Relaxed structures: VP2O7

In VP2O7, one O atom in 28 (site 2 of 4) was replaced by N, S or Cl. All runs used one cell of 40 atoms, in which the atoms and the lattice relaxed.

VP2O7 (P1), spin-polarized, relaxed in HSE06:
40
Lattice="7.7946 0.0002 2.1737 0.0001 7.792 -2.1734 0 0.0003 8.6947" pbc="T T T"
O 3.473 7.33 -0.966
V 0 0 0.035
P 4.587 7.104 0.141
O 2.022 4.314 0.631
O 3.471 2.004 0.757
O 4.324 5.789 0.758
V 3.897 3.896 1.123
P 7.105 3.207 1.228
P 0.69 4.585 1.228
O 0 0 1.596
O 7.368 1.892 1.844
O 0.427 5.9 1.844
O 0.424 3.434 2.294
O 7.371 4.358 2.294
O 3.897 3.896 2.683
O 4.322 0.462 3.381
O 3.473 7.33 3.381
O 1.876 0.418 3.892
O 5.919 7.374 3.892
V 0 0 4.383
P 3.208 0.689 4.488
P 4.587 7.104 4.489
O 5.773 3.479 4.978
O 2.022 4.314 4.979
O 3.471 2.004 5.104
O 4.324 5.789 5.105
V 3.897 3.896 5.47
P 7.105 3.208 5.575
P 0.69 4.585 5.575
O 0 0 5.944
O 7.368 1.892 6.191
O 0.427 5.9 6.192
O 0.424 3.434 6.641
O 7.371 4.358 6.641
O 3.897 3.896 7.031
O 4.322 0.462 7.728
O 1.876 0.418 8.239
O 5.919 7.374 8.239
P 3.208 0.689 8.836
O 5.773 3.479 9.326

VP2O7 (started in P1), spin-polarized, relaxed in PBEsol (doubtful: it relaxed to a cell whose proportions differ from the given one's by over 8%):
{"group": "Fdd2", "cell": {"a": 15.504, "b": 15.567, "c": 4.289}, "sites": [["O", "8a", 0, 0, 0.6248], ["O", "16b", 0.0286, 0.1214, 0.0647], ["O", "16b", 0.0293, 0.2818, 0.9737], ["O", "16b", 0.1195, 0.4725, 0.6169], ["P", "16b", 0.0448, 0.2054, 0.2184], ["V", "8a", 0, 0, 0.9937]]}

VP2O7 (started in P1), spin-polarized, relaxed in r2SCAN:
{"group": "Cc", "cell": {"a": 4.251, "b": 15.574, "c": 8.037, "beta": 105.33}, "sites": [["O", "4a", 0.0696, 0.1566, 0.9416], ["O", "4a", 0.1238, 0.1529, 0.26], ["O", "4a", 0.128, 0.4065, 0.5584], ["O", "4a", 0.1595, 0.003, 0.442], ["O", "4a", 0.2176, 0.247, 0.558], ["O", "4a", 0.2464, 0.375, 0], ["O", "4a", 0.3639, 0.0971, 0.74], ["P", "4a", 0.2991, 0.0805, 0.9103], ["P", "4a", 0.3888, 0.3305, 0.5897], ["V", "4a", 0.1184, 0.125, 0.5]]}

VP2O7 (P1), spin-polarized, relaxed in r2SCAN+rVV10:
40
Lattice="7.7083 -0.0002 2.0892 -0.0001 7.7649 -2.0895 0.0001 -0.0004 8.3565" pbc="T T T"
O 3.385 7.257 -0.939
V 0 0 0.022
P 4.552 7.069 0.126
O 2.009 4.329 0.511
O 3.387 1.984 0.812
O 4.321 5.78 0.811
V 3.854 3.882 1.066
P 7.01 3.186 1.171
P 0.698 4.578 1.171
O -0.001 0 1.607
O 7.241 1.898 1.857
O 0.467 5.867 1.857
O 0.47 3.375 2.195
O 7.239 4.39 2.195
O 3.856 3.882 2.652
O 4.323 0.507 3.24
O 3.385 7.257 3.24
O 1.845 0.446 3.644
O 5.862 7.318 3.644
V 0 0 4.201
P 3.156 0.696 4.304
P 4.552 7.069 4.304
O 5.7 3.435 4.688
O 2.009 4.329 4.689
O 3.387 1.984 4.99
O 4.321 5.78 4.99
V 3.854 3.882 5.245
P 7.01 3.186 5.349
P 0.698 4.578 5.349
O -0.001 0 5.786
O 7.241 1.898 6.035
O 0.467 5.866 6.035
O 0.47 3.374 6.374
O 7.239 4.389 6.374
O 3.856 3.882 6.83
O 4.323 0.507 7.418
O 1.845 0.446 7.823
O 5.862 7.318 7.822
P 3.156 0.695 8.483
O 5.7 3.435 8.867

N substituting for O (site 2 of 4) in VP2O7 (P1), 1 in 28, spin-polarized, relaxed in HSE06:
40
Lattice="7.7775 0.0107 2.1778 0.0079 7.7677 -2.1673 -0.0024 0.0138 8.7201" pbc="T T T"
O 3.512 7.277 -0.931
P 4.609 7.063 0.194
O 2.02 4.318 0.627
O 5.737 3.402 0.666
O 3.394 1.974 0.774
O 4.345 5.752 0.816
P 7.1 3.174 1.222
V 3.874 3.86 1.153
P 0.678 4.583 1.21
O 0 0.069 1.578
N 7.422 1.785 1.842
O 0.401 5.905 1.804
V 7.76 0.137 2.194
O 0.424 3.45 2.296
O 7.351 4.348 2.279
O 3.859 3.857 2.713
O 4.336 0.458 3.41
O 3.459 7.335 3.42
O 0.024 7.754 3.773
O 1.885 0.408 3.875
O 5.904 7.424 3.902
V 0.005 0.021 4.382
P 3.2 0.7 4.498
P 4.588 7.113 4.513
O 5.758 3.468 5.001
O 2.017 4.377 5.011
O 3.439 2.024 5.102
O 4.358 5.787 5.117
V 3.886 3.908 5.492
P 7.1 3.236 5.593
P 0.673 4.637 5.589
O 7.393 1.935 6.229
O 0.384 5.95 6.201
O 0.405 3.473 6.642
O 7.353 4.405 6.641
O 3.889 3.899 7.053
O 4.308 0.473 7.772
O 1.881 0.31 8.287
O 5.945 7.33 8.318
P 3.198 0.658 8.887

N substituting for O (site 2 of 4) in VP2O7 (P1), 1 in 28, spin-polarized, relaxed in PBEsol (doubtful: it relaxed to a cell whose proportions differ from the given one's by over 8%):
40
Lattice="7.7377 0.0083 2.1473 0.0069 7.7709 -2.1421 -0.0018 0.0075 8.5958" pbc="T T T"
O 3.459 7.248 -0.928
P 4.59 7.057 0.185
O 2.026 4.321 0.561
O 3.372 1.978 0.813
O 4.331 5.753 0.847
V 3.855 3.863 1.121
P 7.052 3.17 1.205
P 0.689 4.589 1.185
O 0.003 0.031 1.613
O 0.435 5.904 1.83
N 7.359 1.794 1.868
V 7.72 0.119 2.173
O 7.286 4.393 2.235
O 0.455 3.414 2.251
O 3.838 3.865 2.702
O 4.345 0.489 3.358
O 3.406 7.301 3.36
O 0.017 7.766 3.735
O 1.863 0.428 3.769
O 5.883 7.397 3.788
V 0.003 0.019 4.298
P 3.174 0.705 4.433
P 4.57 7.101 4.44
O 5.715 3.465 4.866
O 2.022 4.372 4.884
O 3.411 2.021 5.081
O 4.342 5.784 5.089
V 3.868 3.906 5.4
P 7.051 3.225 5.5
P 0.681 4.631 5.501
O 7.321 1.927 6.172
O 0.41 5.941 6.151
O 0.432 3.432 6.536
O 7.284 4.428 6.536
O 3.876 3.897 6.982
O 4.319 0.501 7.656
O 1.86 0.33 8.123
O 5.925 7.307 8.146
P 3.177 0.663 8.76
O 5.689 3.413 9.207

N substituting for O (site 2 of 4) in VP2O7 (P1), 1 in 28, spin-polarized, relaxed in r2SCAN:
40
Lattice="7.7342 0.0091 2.1277 0.0072 7.7704 -2.1207 -0.0024 0.0101 8.5193" pbc="T T T"
O 3.46 7.25 -0.92
P 4.591 7.06 0.18
O 2.015 4.337 0.552
O 3.35 1.967 0.804
O 4.35 5.762 0.843
V 3.854 3.862 1.112
P 7.054 3.171 1.189
P 0.686 4.59 1.177
O 0.003 0.03 1.606
O 0.43 5.894 1.822
N 7.357 1.802 1.861
V 7.714 0.131 2.149
O 0.456 3.421 2.237
O 7.28 4.381 2.22
O 3.839 3.86 2.692
O 4.34 0.487 3.323
O 3.408 7.304 3.328
O 1.869 0.429 3.725
O 5.873 7.402 3.747
O 0.018 7.764 3.724
V 0.003 0.021 4.267
P 3.172 0.704 4.387
P 4.569 7.105 4.397
O 5.722 3.453 4.82
O 2.012 4.393 4.834
O 3.396 2.012 5.038
O 4.357 5.794 5.046
V 3.865 3.907 5.353
P 7.05 3.227 5.455
P 0.679 4.639 5.454
O 7.319 1.94 6.131
O 0.406 5.936 6.11
O 0.439 3.441 6.483
O 7.279 4.426 6.483
O 3.872 3.898 6.934
O 4.311 0.499 7.584
O 1.862 0.327 8.038
O 5.915 7.316 8.061
P 3.17 0.661 8.676
O 5.7 3.398 9.111

N substituting for O (site 2 of 4) in VP2O7 (P1), 1 in 28, spin-polarized, relaxed in r2SCAN+rVV10:
40
Lattice="7.6881 0.0087 2.0911 0.0069 7.75 -2.0849 -0.0022 0.0091 8.3719" pbc="T T T"
O 3.418 7.214 -0.908
P 4.57 7.039 0.173
O 2.008 4.341 0.504
O 3.309 1.96 0.819
O 4.345 5.752 0.86
V 3.832 3.854 1.084
P 7.007 3.161 1.164
P 0.688 4.582 1.154
O 0.005 0.012 1.608
O 0.447 5.873 1.829
N 7.298 1.805 1.863
V 7.666 0.13 2.112
O 0.474 3.393 2.196
O 7.216 4.388 2.179
O 3.819 3.85 2.667
O 4.331 0.505 3.263
O 3.369 7.264 3.266
O 1.852 0.439 3.624
O 5.843 7.368 3.642
O 0.014 7.745 3.687
V 0.002 0.019 4.19
P 3.145 0.706 4.31
P 4.549 7.079 4.316
O 5.682 3.426 4.699
O 2.006 4.397 4.71
O 3.352 2.002 4.987
O 4.353 5.78 4.991
V 3.842 3.895 5.256
P 7.001 3.211 5.356
P 0.682 4.632 5.354
O 0.419 5.917 6.034
O 7.256 1.935 6.056
O 0.461 3.416 6.367
O 7.214 4.428 6.368
O 3.849 3.888 6.841
O 4.305 0.514 7.45
O 1.846 0.338 7.86
O 5.883 7.288 7.882
P 3.143 0.664 8.522
O 5.663 3.377 8.912

S substituting for O (site 2 of 4) in VP2O7 (P1), 1 in 28, spin-polarized, relaxed in HSE06:
40
Lattice="7.7711 -0.0177 2.194 -0.0207 7.9467 -2.1833 0.0054 0.0063 8.7564" pbc="T T T"
O 3.532 7.55 -0.991
O 0.144 7.648 -0.55
P 4.525 7.173 0.183
O 3.589 2.069 0.625
O 5.746 3.974 0.578
O 1.946 4.332 0.584
O 3.982 5.944 0.797
V 3.823 4.009 1.073
P 6.969 3.532 1.309
P 0.7 4.781 1.258
O 0.611 6.106 1.91
S 6.752 1.898 2.333
O 0.419 3.649 2.338
O 7.317 4.698 2.357
O 3.83 3.925 2.632
O 4.358 0.419 3.399
O 3.456 7.484 3.381
O 1.908 0.575 3.949
O 5.908 7.361 3.948
V 0.028 0.036 4.363
P 3.271 0.721 4.523
P 4.539 7.178 4.503
O 5.759 3.682 5.003
O 1.993 4.101 5.003
O 4.153 5.878 5.095
O 3.663 2.001 5.152
V 3.89 3.941 5.507
P 7.063 3.263 5.574
P 0.719 4.55 5.614
O 7.26 1.861 5.999
O 0.623 5.957 6.057
V 0.068 7.732 6.651
O 0.411 3.565 6.836
O 7.319 4.261 6.788
O 3.874 3.987 7.068
O 4.338 0.407 7.737
O 7.753 0.103 8.112
O 1.893 0.47 8.344
O 5.94 7.163 8.46
P 3.267 0.731 8.863

S substituting for O (site 2 of 4) in VP2O7 (P1), 1 in 28, spin-polarized, relaxed in PBEsol (doubtful: it relaxed to a cell whose proportions differ from the given one's by over 8%):
40
Lattice="7.7285 -0.0106 2.1677 -0.0125 7.9229 -2.1601 0.0032 0.0051 8.659" pbc="T T T"
V 0.066 7.722 -2.076
O 3.491 7.476 -1.001
O 0.15 7.65 -0.496
P 4.515 7.139 0.175
O 5.713 3.957 0.534
O 1.961 4.308 0.535
O 3.584 2.057 0.679
O 3.972 5.924 0.841
V 3.816 3.994 1.07
P 0.72 4.767 1.24
P 6.932 3.506 1.292
O 0.653 6.093 1.917
S 6.691 1.877 2.335
O 0.457 3.604 2.313
O 7.267 4.71 2.327
O 3.825 3.916 2.65
O 4.352 0.449 3.342
O 3.403 7.44 3.327
O 1.874 0.616 3.861
O 5.889 7.313 3.854
V 0.02 0.033 4.291
P 4.518 7.155 4.442
P 3.24 0.736 4.463
O 5.723 3.712 4.886
O 1.99 4.082 4.894
O 3.656 2.001 5.128
O 4.114 5.87 5.08
V 3.868 3.937 5.43
P 7.012 3.266 5.503
P 0.728 4.544 5.549
O 7.166 1.857 5.961
O 0.662 5.951 6.034
O 7.25 4.301 6.709
O 0.439 3.513 6.756
O 3.856 3.973 7.011
O 4.338 0.445 7.634
O 7.7 0.099 8.035
O 1.86 0.502 8.22
O 5.933 7.117 8.333
P 3.243 0.735 8.765

S substituting for O (site 2 of 4) in VP2O7 (P1), 1 in 28, spin-polarized, relaxed in r2SCAN:
40
Lattice="7.7333 -0.0124 2.1519 -0.0148 7.9351 -2.1428 0.0037 0.0064 8.5939" pbc="T T T"
O 3.493 7.494 -0.99
O 0.154 7.661 -0.488
P 4.51 7.145 0.178
O 5.72 3.98 0.519
O 1.951 4.319 0.527
O 3.577 2.05 0.677
O 3.966 5.94 0.841
V 3.813 4 1.063
P 0.718 4.769 1.231
P 6.932 3.524 1.269
O 0.649 6.086 1.909
S 6.679 1.887 2.276
O 0.446 3.607 2.289
O 7.274 4.707 2.308
O 3.826 3.92 2.642
O 4.349 0.436 3.322
O 3.403 7.46 3.312
O 1.883 0.618 3.835
O 5.881 7.324 3.818
V 0.02 0.031 4.268
P 3.243 0.734 4.432
P 4.52 7.167 4.411
O 1.988 4.093 4.848
O 5.732 3.707 4.854
O 4.128 5.888 5.047
O 3.653 1.995 5.093
V 3.871 3.942 5.396
P 7.017 3.274 5.466
P 0.734 4.556 5.499
O 7.174 1.88 5.94
O 0.679 5.952 5.99
V 0.073 7.733 6.529
O 7.267 4.321 6.648
O 0.43 3.531 6.695
O 3.85 3.98 6.976
O 4.348 0.438 7.583
O 7.703 0.082 7.995
O 1.878 0.503 8.146
O 5.922 7.116 8.277
P 3.249 0.734 8.697

S substituting for O (site 2 of 4) in VP2O7 (P1), 1 in 28, spin-polarized, relaxed in r2SCAN+rVV10:
40
Lattice="7.6898 -0.0067 2.1146 -0.013 7.9066 -2.0914 0.003 0.0229 8.4481" pbc="T T T"
O 3.431 7.442 -0.968
O 0.15 7.64 -0.469
P 4.482 7.116 0.176
O 1.95 4.325 0.495
O 3.546 2.035 0.705
O 3.961 5.923 0.878
V 3.796 3.985 1.055
P 0.724 4.764 1.219
P 6.89 3.514 1.252
O 0.665 6.071 1.918
S 6.631 1.891 2.276
O 0.466 3.582 2.258
O 7.224 4.715 2.275
O 3.813 3.904 2.637
O 4.329 0.451 3.251
O 3.366 7.429 3.269
O 5.856 7.294 3.737
O 1.857 0.646 3.75
V 0.015 0.037 4.211
P 3.217 0.745 4.353
P 4.502 7.15 4.35
O 5.7 3.712 4.746
O 1.983 4.088 4.732
O 3.634 1.992 5.034
O 4.116 5.884 5.013
V 3.851 3.937 5.309
P 6.973 3.279 5.382
P 0.745 4.559 5.407
O 7.109 1.893 5.887
O 0.717 5.949 5.916
V 0.069 7.73 6.398
O 7.216 4.354 6.538
O 0.445 3.516 6.588
O 3.822 3.968 6.893
O 4.348 0.467 7.454
O 7.652 0.08 7.906
O 1.86 0.546 7.955
O 5.882 7.105 8.098
P 3.22 0.754 8.542
O 5.692 3.987 8.93

Cl substituting for O (site 2 of 4) in VP2O7 (P1), 1 in 28, spin-polarized, relaxed in HSE06:
40
Lattice="7.8701 -0.1195 2.1872 -0.1268 8.0199 -2.1658 0.0423 -0.0174 8.5901" pbc="T T T"
O 3.289 7.667 -0.97
P 4.393 7.218 0.088
O 3.659 2.075 0.52
O 5.741 4.149 0.523
O 1.847 4.293 0.554
O 3.845 5.985 0.709
V 3.759 4.048 0.94
O 0.019 0.009 1.083
P 6.922 3.699 1.273
P 0.66 4.749 1.324
Cl 6.62 1.998 2.147
O 0.605 6.013 2.068
O 0.322 3.505 2.256
V -0.056 8.001 2.33
O 7.326 4.678 2.417
O 3.823 3.919 2.497
O 4.397 0.376 3.335
O 3.539 7.436 3.332
O 5.997 7.232 3.934
O 1.963 0.493 4.043
P 3.363 0.63 4.519
P 4.61 7.095 4.455
O 5.816 3.563 5.035
O 2.038 3.958 4.965
O 4.182 5.786 5.017
O 3.767 1.91 5.156
V 3.943 3.858 5.483
P 0.79 4.535 5.511
P 7.128 3.138 5.596
V 0.073 7.72 5.947
O 0.795 5.921 6.013
O 7.327 1.803 6.178
O 0.326 3.587 6.737
O 7.491 4.269 6.666
O 3.887 3.964 7.045
O 4.543 0.256 7.662
O 2.053 0.491 7.934
O 5.79 7.195 8.093
O 7.844 -0.118 8.429
P 3.353 0.7 8.622

Cl substituting for O (site 2 of 4) in VP2O7 (P1), 1 in 28, spin-polarized, relaxed in PBEsol (doubtful: it relaxed to a cell whose proportions differ from the given one's by over 8%):
40
Lattice="7.8088 -0.0753 2.1488 -0.0938 7.9668 -2.0832 0.0307 0.0417 8.4832" pbc="T T T"
O 3.248 7.562 -0.932
O -0.087 7.879 -0.868
P 4.401 7.192 0.119
O 3.627 2.068 0.603
O 1.882 4.319 0.551
O 3.909 5.957 0.803
V 3.77 4.023 0.975
P 6.92 3.673 1.28
P 0.689 4.766 1.338
O 0.623 6.041 2.086
Cl 6.709 1.969 2.228
O 0.386 3.503 2.28
V -0.04 7.974 2.315
O 7.266 4.717 2.405
O 3.846 3.902 2.555
O 4.373 0.445 3.253
O 3.474 7.412 3.316
O 1.904 0.56 3.907
O 5.967 7.27 3.884
P 3.303 0.687 4.425
P 4.58 7.125 4.438
O 2.034 4.017 4.846
O 5.772 3.602 4.925
O 4.171 5.822 5.047
O 3.717 1.956 5.099
V 3.913 3.891 5.41
P 7.074 3.191 5.547
P 0.8 4.596 5.454
O 0.808 5.98 5.981
V 0.027 7.778 5.996
O 7.705 7.88 6.146
O 7.259 1.853 6.154
O 7.387 4.359 6.61
O 0.396 3.592 6.685
O 3.854 3.967 6.996
O 4.481 0.378 7.536
O 1.958 0.625 7.829
O 5.782 7.256 7.972
P 3.275 0.781 8.519
O 5.749 4.097 8.984

Cl substituting for O (site 2 of 4) in VP2O7 (P1), 1 in 28, spin-polarized, relaxed in r2SCAN:
40
Lattice="7.8111 -0.0831 2.1243 -0.0975 7.9791 -2.0745 0.0219 0.0339 8.418" pbc="T T T"
O 3.268 7.562 -0.942
O -0.063 7.879 -0.865
P 4.399 7.18 0.117
O 1.878 4.292 0.545
O 3.651 2.049 0.619
O 3.891 5.959 0.797
V 3.769 4.019 0.987
P 6.92 3.674 1.249
P 0.695 4.755 1.324
O 0.643 6.026 2.058
Cl 6.667 1.973 2.177
O 0.37 3.507 2.263
V -0.055 7.989 2.264
O 7.281 4.696 2.371
O 3.846 3.907 2.566
O 4.373 0.42 3.227
O 3.445 7.438 3.283
O 5.933 7.262 3.816
O 1.91 0.582 3.851
P 3.298 0.69 4.377
P 4.559 7.133 4.382
O 2.011 4.011 4.79
O 5.771 3.631 4.862
O 3.722 1.951 5.042
O 4.146 5.844 4.997
V 3.902 3.897 5.348
P 0.793 4.594 5.402
P 7.056 3.209 5.493
O 0.825 5.963 5.948
V 0.035 7.766 5.935
O 7.215 1.882 6.112
O 7.697 7.877 6.11
O 7.385 4.375 6.542
O 0.371 3.589 6.616
O 3.84 3.966 6.932
O 4.478 0.368 7.47
O 1.972 0.63 7.778
O 5.772 7.214 7.927
P 3.287 0.769 8.457
O 5.743 4.104 8.909

Cl substituting for O (site 2 of 4) in VP2O7 (P1), 1 in 28, spin-polarized, relaxed in r2SCAN+rVV10:
40
Lattice="7.7659 -0.0727 2.0771 -0.0879 7.9447 -2.0231 0.0123 0.0481 8.267" pbc="T T T"
O 3.255 7.491 -0.925
O -0.038 7.84 -0.772
P 4.396 7.135 0.13
O 1.884 4.284 0.513
O 3.625 2.028 0.662
O 3.898 5.929 0.842
V 3.757 3.993 0.993
P 6.885 3.644 1.222
P 0.708 4.748 1.302
O 0.666 6.019 2.037
Cl 6.636 1.956 2.173
O 0.391 3.494 2.235
V -0.058 7.968 2.19
O 7.234 4.694 2.322
O 3.835 3.887 2.577
O 4.365 0.432 3.158
O 3.379 7.417 3.231
O 1.883 0.623 3.715
O 5.887 7.244 3.696
P 3.258 0.711 4.277
P 4.528 7.125 4.298
O 5.734 3.644 4.728
O 1.993 4.026 4.663
O 4.127 5.847 4.942
O 3.686 1.96 4.959
V 3.872 3.902 5.235
P 0.789 4.6 5.31
P 7.002 3.226 5.391
O 0.833 5.953 5.892
V 0.031 7.751 5.866
O 7.139 1.907 6.031
O 7.658 7.857 5.991
O 7.317 4.412 6.423
O 0.379 3.559 6.498
O 3.807 3.956 6.822
O 4.459 0.409 7.323
O 1.944 0.661 7.622
O 5.758 7.172 7.783
P 3.258 0.78 8.307
O 5.7 4.071 8.722
